Crystal record: Mn7Ga2O6 (C2/m)

Mn7Ga2O6 was derived from Ti7Ga2O6 (C2/m) by replacing Ti by Mn.

The geometry is from r2SCAN (500 eV cutoff) under symmetry constraints. Single-point runs followed with the hybrid HSE06. Values from PBEsol follow a separate relaxation.

Computing times, on virtual CPUs of a shared Intel Xeon server
Method | k-points | One run
r2SCAN | 10×4×10 | 1.8 min on 8 CPUs
PBEsol | 10×4×10 | 2.1 min on 6 CPUs
HSE06 | 10×4×10 | 3.7 min on 16 CPUs
PBEsol+DMFT (w2dynamics) | 12×6×12 | not given
One run is the wall time to compute the 15-atom cell from scratch, at fixed geometry with those k-points, plus any analysis of its bands, orbitals and charges, which differs between methods. DMFT's k-points and times are for primitive cells, which can have fewer atoms, and one run covers its bands and all the iterations of its loop.

r2SCAN tends to overstate a metal's moments. The formation energy's elemental references include antiferromagnetic fcc Mn. HSE06 tends to make a metal's bands too wide and its moments too large, so a GGA is often nearer to measurement. The density of states is a broadened average over interpolated bands, and can be 20% or more from the value at the Fermi level itself. Bulk Mn7Ga2O6 was computed with parallel spins. At its relaxed geometry under PBEsol, the lower of two antiparallel starts ends about 65 meV per magnetic atom higher, and no other order was tried. That test may not hold for r2SCAN, which finds much larger moments.

The crystal is monoclinic, C2/m (No. 12), with a = 17.399 Å, b = 2.960 Å, c = 7.406 Å, β = 105.1°. Its sites are O 4i (0.2434, 0, 0.157), 4i (0.3167, 0, 0.527), 4i (0.5728, 0, 0.099); Mn 2a (0, 0, 0), 4i (0.2181, 0, 0.649), 4i (0.3358, 0, 0.023), 4i (0.5682, 0, 0.378); Ga 4i (0.0641, 0, 0.689).

Method | Formation energy (eV/atom) | Spin moment per atom (μB) | Volume per atom (Å³) | Density of states within 0.4 eV of E_F (states/eV per atom)
r2SCAN | −1.428 | 1.87 | 12.27 | 0.36
HSE06 | n/a | 1.97 | n/a | 0.19
PBEsol | −1.074 | 1.48 | 10.87 | 0.48

It has no band gap in r2SCAN, and the states at the Fermi level are mainly Mn d and O p. It has none in HSE06 either. The machine-learned potential PET-OMat-S disagrees on the volume per atom, giving 14.88 Å³. Dynamical mean-field theory (PBEsol+DMFT in w2dynamics; U = 6.8 eV and J = 0.76 eV on Mn d; a static U of 8 eV on O p) describes the paramagnet at 600 K. Such results depend on U and J, and some true Mott insulators stay metals. The paramagnet is a bad metal, in which d electrons of Mn scatter too strongly to form quasiparticles, so it has no mass enhancement. It has unscreened d moments of up to 4.7 μB.

At 0 K, the machine-learned potential PET-OMat-S finds no imaginary vibration in a supercell of 60 atoms.